Relaxed structures: WMo2

Films of WMo2 with (010) faces were cut to different thicknesses. Each has the bulk's composition, and bare surfaces. Indices refer to the conventional cell of the ordered crystal (Cmmm). On the cubic axes of the simpler crystal in which Mo and W aren't told apart, (010) is of the type {110}. The in-plane lattice was held at the bulk's, and all atoms relaxed.

WMo2 (Cmmm), relaxed in PBEsol (GPAW):
{"group": "Cmmm", "cell": {"a": 4.44, "b": 13.301, "c": 3.138}, "sites": [["Mo", "2b", 0, 0.5, 0], ["Mo", "2d", 0, 0, 0.5], ["Mo", "4j", 0, 0.3336, 0.5], ["W", "4i", 0, 0.1666, 0]]}

The (010) surface of WMo2 (Cmmm), 6.7 Å film, relaxed in PBEsol (GPAW):
6
Lattice="3.1377 0 0 0 4.44 0 0 0 17.4423" pbc="T T F"
Mo 1.569 1.11 6.57
W 0 3.33 6.593
Mo 0 1.11 8.721
Mo 1.569 3.33 8.721
W 0 3.33 10.849
Mo 1.569 1.11 10.873

The (010) surface of WMo2 (Cmmm), 13.3 Å film, relaxed in PBEsol (GPAW):
12
Lattice="3.1377 0 0 0 4.44 0 0 0 24.1064" pbc="T T F"
Mo 1.569 1.11 6.584
W 0 3.33 6.611
Mo 0 1.11 8.707
Mo 1.569 3.33 8.722
Mo 1.569 1.11 10.939
W 0 3.33 10.941
W 0 1.11 13.166
Mo 1.569 3.33 13.167
Mo 1.569 1.11 15.384
Mo 0 3.33 15.399
W 0 1.11 17.495
Mo 1.569 3.33 17.522

The (010) surface of WMo2 (Cmmm), 20.0 Å film, relaxed in PBEsol (GPAW):
18
Lattice="3.1377 0 0 0 4.44 0 0 0 30.7705" pbc="T T F"
Mo 1.569 1.11 6.575
W 0 3.33 6.608
Mo 0 1.11 8.71
Mo 1.569 3.33 8.723
Mo 1.569 1.11 10.944
W 0 3.33 10.945
W 0 1.11 13.169
Mo 1.569 3.33 13.17
Mo 1.569 1.11 15.385
Mo 0 3.33 15.385
W 0 1.11 17.602
Mo 1.569 3.33 17.6
Mo 1.569 1.11 19.826
W 0 3.33 19.825
Mo 1.569 3.33 22.047
Mo 0 1.11 22.061
Mo 1.569 1.11 24.196
W 0 3.33 24.162
